Relaxed structures: Ga4GeO8

In Ga4GeO8, every Ga atom was replaced by Al, Sc or In. Each began in the structure of Ga4GeO8, and the atoms and the lattice relaxed within its symmetry.

Sc4GeO8 (C2/m), relaxed in PBEsol (VASP):
{"group": "C2/m", "cell": {"a": 12.159, "b": 3.091, "c": 9.891, "beta": 123.75}, "sites": [["Ge", "2a", 0, 0, 0], ["O", "4i", 0.0959, 0.5, 0.987], ["O", "4i", 0.1048, 0, 0.2291], ["O", "4i", 0.1189, 0, 0.7195], ["O", "4i", 0.149, 0.5, 0.4826], ["Sc", "4i", 0.03, 0.5, 0.7433], ["Sc", "4i", 0.2396, 0, 0.6402]]}

Sc4GeO8 (C2/m), held on the lattice of Ga4GeO8, relaxed in PBEsol (VASP):
{"group": "C2/m", "cell": {"a": 12.24, "b": 3.016, "c": 9.413, "beta": 124.99}, "sites": [["Ge", "2a", 0, 0, 0], ["O", "4i", 0.0938, 0, 0.2346], ["O", "4i", 0.106, 0.5, 0.0086], ["O", "4i", 0.1249, 0, 0.728], ["O", "4i", 0.1511, 0.5, 0.493], ["Sc", "4i", 0.0313, 0.5, 0.74], ["Sc", "4i", 0.2496, 0, 0.6577]]}
